Relaxed structures: KMg4Bi3

One point defect at a time was put into KMg4Bi3: Bi vacancy (4-fold site); Mg interstitial. The perfect cell has 32 atoms. Its lattice was held, and the atoms relaxed.

KMg4Bi3 (P4/mmm), relaxed in r2SCAN:
{"group": "P4/mmm", "cell": {"a": 4.777, "c": 11.295}, "sites": [["Bi", "1b", 0, 0, 0.5], ["Bi", "2h", 0.5, 0.5, 0.1886], ["K", "1a", 0, 0, 0], ["Mg", "4i", 0, 0.5, 0.3337]]}

A neutral Bi vacancy (4-fold site) in KMg4Bi3 (P4/mmm), 32-atom cell, spin-polarized, relaxed in r2SCAN:
{"group": "I4mm", "cell": {"a": 9.554, "c": 22.59}, "sites": [["Bi", "2a", 0, 0, 0.1598], ["Bi", "2a", 0, 0, 0.6548], ["Bi", "2a", 0, 0, 0.8467], ["Bi", "4b", 0, 0.5, 0.1568], ["Bi", "4b", 0, 0.5, 0.3444], ["Bi", "8c", 0.25, 0.25, 0.5008], ["K", "8c", 0.2403, 0.2403, 0.7478], ["Mg", "8d", 0, 0.2365, 0.414], ["Mg", "8d", 0, 0.2494, 0.0852], ["Mg", "8d", 0, 0.2514, 0.5828], ["Mg", "8d", 0, 0.2519, 0.9183]]}

A neutral Bi vacancy (4-fold site) in KMg4Bi3 (P4/mmm), 32-atom cell, spin-polarized, relaxed in PBEsol:
{"group": "I4mm", "cell": {"a": 9.511, "c": 22.272}, "sites": [["Bi", "2a", 0, 0, 0.1626], ["Bi", "2a", 0, 0, 0.6583], ["Bi", "2a", 0, 0, 0.8427], ["Bi", "4b", 0, 0.5, 0.1604], ["Bi", "4b", 0, 0.5, 0.3409], ["Bi", "8c", 0.2499, 0.2499, 0.5005], ["K", "8c", 0.2415, 0.2415, 0.7473], ["Mg", "8d", 0, 0.2372, 0.4131], ["Mg", "8d", 0, 0.2498, 0.0863], ["Mg", "8d", 0, 0.2513, 0.5841], ["Mg", "8d", 0, 0.2515, 0.9167]]}

A neutral Mg interstitial in KMg4Bi3 (P4/mmm), 32-atom cell, relaxed in r2SCAN:
{"group": "I4/mmm", "cell": {"a": 9.554, "c": 22.59}, "sites": [["Bi", "4e", 0, 0, 0.1559], ["Bi", "4e", 0, 0, 0.3417], ["Bi", "8g", 0, 0.5, 0.1581], ["Bi", "8h", 0.2482, 0.2482, 0.5], ["K", "8f", 0.25, 0.25, 0.25], ["Mg", "2b", 0, 0, 0.5], ["Mg", "16n", 0, 0.2506, 0.0836], ["Mg", "16n", 0, 0.2542, 0.4132]]}

A neutral Mg interstitial in KMg4Bi3 (P4/mmm), 32-atom cell, relaxed in PBEsol:
{"group": "I4/mmm", "cell": {"a": 9.511, "c": 22.272}, "sites": [["Bi", "4e", 0, 0, 0.1585], ["Bi", "4e", 0, 0, 0.3385], ["Bi", "8g", 0, 0.5, 0.162], ["Bi", "8h", 0.2468, 0.2468, 0.5], ["K", "8f", 0.25, 0.25, 0.25], ["Mg", "2b", 0, 0, 0.5], ["Mg", "16n", 0, 0.2512, 0.0843], ["Mg", "16n", 0, 0.2546, 0.4114]]}
